Crystal record: WPd2NiGe2 (P-4m2)

WPd2NiGe2 was derived from TiPd2NiGe2 (P-4m2; itself made from PdNiGe by substitution) by replacing Ti by W.

Method
Structure relaxed by r2SCAN in the program VASP. Relaxed separately: PBEsol (GPAW) and the machine-learned potential PET-OMat-S.

Computing times, on virtual CPUs of a shared Intel Xeon server
Method | k-points | One run
r2SCAN (VASP) | 9×9×6 | not given
r2SCAN (GPAW) | 9×9×6 | 3.5 min on 8 CPUs
PBEsol (GPAW) | 9×9×6 | 2.4 min on 2 CPUs
rMS-RPBEl (VASP) | 9×9×6 | not given
SCAN (VASP) | 9×9×6 | not given
PET-OMat-S | n/a | under 1 s on 1 CPU
One run is the wall time to compute the 6-atom cell from scratch, at fixed geometry with those k-points, plus any analysis of its bands, orbitals and charges, which differs between methods.

A machine-learned potential finds that this structure, once disturbed, distorts and gains at least 10 meV per atom. The properties listed below are for a state with no moment on Ni. The density of states is a broadened average over interpolated bands, and can be 20% or more from the value at the Fermi level itself.

Structure
data_WPd2NiGe2
_symmetry_space_group_name_H-M 'P-4m2'
_symmetry_Int_Tables_number 115
_cell_length_a 3.637
_cell_length_b 3.637
_cell_length_c 6.76
_cell_angle_alpha 90
_cell_angle_beta 90
_cell_angle_gamma 90
loop_
_atom_site_label
_atom_site_fract_x
_atom_site_fract_y
_atom_site_fract_z
W1 0 0 0
Ni1 0.5 0.5 0
Ge1 0.5 0 0.2631
Pd1 0 0.5 0.3732

Properties
Property | Method and value
Formation energy (eV/atom) | r2SCAN gives −0.029, PBEsol gives −0.094, PET-OMat-S gives −0.075
Volume per atom (Å³) | r2SCAN gives 14.90, PBEsol gives 14.65, PET-OMat-S gives 15.20
Bulk modulus (GPa) | PET-OMat-S gives 166
Density of states at E_F (states/eV per atom) | r2SCAN gives 0.94, PBEsol gives 1.00

It has no band gap in r2SCAN, and the states at the Fermi level are mainly W d, Ni d and Pd d.

Stability
At 0 K, PET-OMat-S finds it unstable, with imaginary vibration in a supercell of 48 atoms (down to 57i cm⁻¹).